Relaxed structures: Cs

The crystal structure of Cs was changed from bcc to hcp or fcc. The composition was held, and the atoms and the lattice relaxed within each structure's symmetry.

Cs (P63/mmc), relaxed in PBEsol (VASP):
{"group": "P6_3/mmc", "cell": {"a": 5.341, "c": 8.784}, "sites": [["Cs", "2c", "1/3", "2/3", 0.25]]}
